Relaxed structures: ZrRuP

The amount of O in ZrRuP was varied, by putting it in place of one P atom in cells of 24 and 12 atoms. In each cell the atoms and the lattice relaxed.

O substituting for P in ZrRuP (Pnma), 12.5% O, relaxed in PBEsol (VASP):
24
Lattice="-6.4551 3.7982 -0.0167 6.4551 3.7982 0.0167 -0.0192 -3.7982 -7.2489" pbc="T T T"
Ru -4.331 0.95 -6.824
Ru 2.273 0.95 -6.774
O -0.953 0.95 -6.383
P 4.603 0.95 -6.336
Zr 0.058 -0.918 -5.95
Zr 0.058 2.817 -5.95
Zr -3.113 2.728 -4.98
Zr 3.342 2.969 -4.963
P -5.055 0.95 -4.527
P 1.461 0.95 -4.499
Ru -0.992 0.95 -4.056
Ru -1.012 4.748 -4.083
Ru 0.936 -0.962 -3.185
Ru 0.936 2.861 -3.185
P -1.477 2.867 -2.76
P 4.978 2.831 -2.744
Zr -3.38 0.95 -2.276
Zr 3.041 0.95 -2.323
Zr -0.2 0.95 -1.308
Zr -0.195 4.748 -1.258
P -4.747 2.841 -0.879
P 1.708 2.856 -0.863
Ru 4.143 2.789 -0.431
Ru -2.312 2.908 -0.447

O substituting for P in ZrRuP (Pnma), 25% O, relaxed in PBEsol (VASP):
12
Lattice="0 -3.7779 0 -6.4977 0 -0.0792 -0.0905 0 -7.2101" pbc="T T T"
Ru -4.396 -2.833 -6.788
O -1.05 -2.833 -6.246
Zr -6.569 -0.944 -5.98
Zr -3.188 -0.944 -5.084
P -5.103 -2.833 -4.543
Ru -1.053 -2.833 -4.051
Ru -5.582 -0.944 -3.25
P -1.512 -0.944 -2.784
Zr -3.466 -2.833 -2.33
Zr -0.297 -2.833 -1.199
P -4.878 -0.944 -0.915
Ru -2.436 -0.944 -0.565
